Sn3Se3S (P21/m)

The starting structure is a calculated one from the Alexandria database (agm005902942).

Structure relaxed by r2SCAN+rVV10 in our DFT code. Also run on that structure: the hybrid HISS (our DFT code). Relaxed separately: rVV10 (our DFT code).

Computing times, on virtual CPUs of a shared Intel Xeon server
Method | k-points | One run
r2SCAN+rVV10 (our DFT code) | 3×6×2 | 76 s on 2 CPUs
r2SCAN+rVV10 (VASP) | 3×6×2 | not given
rVV10 (our DFT code) | 3×6×2 | 1.7 min on 1 CPU
r2SCAN+rVV10 (our DFT code, second run) | 3×6×2 | 53 s on 4 CPUs
HISS (our DFT code) | 2×4×1 | 1.9 min on 1 CPU
One run is the wall time to compute the 14-atom cell from scratch, at fixed geometry with those k-points, plus any analysis of its bands, orbitals and charges, which differs between methods.

The formation energy's elemental references include the S8 molecule. HISS is a doubly range-separated hybrid on PBE, with exact exchange only at middle range.

{"space_group": "P21/m (No. 11)", "abc_angstrom": [8.914, 3.955, 10.582], "angles": [90, 101.13, 90], "sites": [["S", "2e", 0.2567, 0.25, 0.2899], ["Se", "2e", 0.8546, 0.25, 0.0036], ["Se", "2e", 0.168, 0.75, 0.5553], ["Se", "2e", 0.5559, 0.75, 0.1579], ["Sn", "2e", 0.0517, 0.75, 0.2643], ["Sn", "2e", 0.3707, 0.25, 0.5505], ["Sn", "2e", 0.3436, 0.25, 0.0705]]}

Property | Method and value
Band gap (eV) | r2SCAN+rVV10 gives 0.00, HISS gives 0.14, rVV10 gives 0.00
Formation energy (eV/atom) | r2SCAN+rVV10 gives −0.463, rVV10 gives −0.420
Volume per atom (Å³) | r2SCAN+rVV10 gives 26.15, rVV10 gives 27.55
Bulk modulus (GPa) | rVV10 gives 33
Shear modulus (GPa) | rVV10 gives 14
Highest TO phonon at Γ (cm⁻¹) | rVV10 gives 246

It has no band gap in r2SCAN+rVV10.

At 0 K, rVV10 finds no imaginary vibration at the zone centre.